Relaxed structures: Co4Pd3

Films of Co4Pd3 with (100) faces were cut to different thicknesses. Each has the bulk's composition, and bare surfaces. Indices refer to the conventional cell of the ordered crystal (C2/m). On the cubic axes of the simpler crystal in which Co and Pd aren't told apart, (100) is of the type {211}. The in-plane lattice was held at the bulk's, and all atoms relaxed.

The (100) surface of Co4Pd3 (C2/m), 5.2 Å film, spin-polarized, relaxed in PBEsol:
7
Lattice="2.6272 0 0 0 6.3662 0 0 0 17.6718" pbc="T T F"
Pd 0 1.09 6.549
Co 1.314 5.489 7.593
Co 0 3.546 8.1
Pd 1.314 1.373 8.836
Co 0 5.566 9.572
Co 1.314 3.623 10.079
Pd 0 1.656 11.122

The (100) surface of Co4Pd3 (C2/m), 10.4 Å film, spin-polarized, relaxed in PBEsol:
14
Lattice="2.6272 0 0 0 6.3662 0 0 0 22.869" pbc="T T F"
Pd 0 1.054 6.482
Co 1.314 5.52 7.562
Co 0 3.606 8.215
Pd 1.314 1.451 8.761
Co 0 5.595 9.536
Co 1.314 3.676 10.262
Pd 0 1.599 11.103
Pd 1.314 5.703 11.766
Co 0 3.625 12.607
Co 1.314 1.707 13.333
Pd 0 5.85 14.108
Co 1.314 3.695 14.654
Co 0 1.782 15.307
Pd 1.314 6.248 16.387

The (100) surface of Co4Pd3 (C2/m), 15.6 Å film, spin-polarized, relaxed in PBEsol:
21
Lattice="2.6272 0 0 0 6.3662 0 0 0 28.0662" pbc="T T F"
Pd 0 1.122 6.512
Co 1.314 5.538 7.526
Co 0 3.597 8.178
Pd 1.314 1.444 8.802
Co 0 5.58 9.494
Co 1.314 3.667 10.231
Pd 0 1.625 11.152
Pd 1.314 5.707 11.709
Co 0 3.667 12.615
Co 1.314 1.756 13.392
Pd 0 5.929 14.033
Co 1.314 3.736 14.674
Co 0 1.824 15.451
Pd 1.314 6.151 16.357
Pd 0 3.867 16.915
Co 1.314 1.825 17.835
Co 0 6.278 18.572
Pd 1.314 4.047 19.264
Co 0 1.895 19.888
Co 1.314 6.319 20.54
Pd 0 4.369 21.554
